Relaxed structures: CdTe

Films of CdTe with (110) faces were cut to different thicknesses. Each has the bulk's composition, and bare surfaces. The in-plane lattice was held at the bulk's, and all atoms relaxed.

The (110) surface of CdTe (F-43m), 7.0 Å film, relaxed in PBEsol (GPAW):
6
Lattice="4.5749 0 0 0 6.4699 0 0 0 17.6373" pbc="T T F"
Te 0 1.616 6.34
Cd 2.287 2.969 7.04
Cd 0 0.302 8.819
Te 2.287 5.087 8.819
Cd 2.287 2.969 10.597
Te 0 1.616 11.298

The (110) surface of CdTe (F-43m), 9.3 Å film, relaxed in PBEsol (GPAW):
8
Lattice="4.5749 0 0 0 6.4699 0 0 0 19.956" pbc="T T F"
Te 0 1.639 6.299
Cd 2.287 2.9 7.175
Cd 0 0.161 8.646
Te 2.287 5.005 8.948
Te 0 1.77 11.008
Cd 2.287 3.396 11.31
Cd 0 6.135 12.781
Te 2.287 4.874 13.657

The (110) surface of CdTe (F-43m), 11.6 Å film, relaxed in PBEsol (GPAW):
10
Lattice="4.5749 0 0 0 6.4699 0 0 0 22.2747" pbc="T T F"
Te 0 1.572 6.349
Cd 2.287 2.87 7.14
Cd 0 0.167 8.754
Te 2.287 4.998 8.877
Te 0 1.702 11.137
Cd 2.287 3.346 11.137
Te 2.287 4.998 13.398
Cd 0 0.167 13.52
Cd 2.287 2.87 15.135
Te 0 1.572 15.925

The (110) surface of CdTe (F-43m), 13.9 Å film, relaxed in PBEsol (GPAW):
12
Lattice="4.5749 0 0 0 6.4699 0 0 0 24.5934" pbc="T T F"
Te 0 1.579 6.343
Cd 2.287 2.856 7.184
Cd 0 0.126 8.712
Te 2.287 4.971 8.943
Te 0 1.699 11.078
Cd 2.287 3.326 11.237
Cd 0 0.091 13.356
Te 2.287 4.934 13.515
Te 0 1.736 15.65
Cd 2.287 3.361 15.882
Cd 0 6.091 17.409
Te 2.287 4.814 18.25
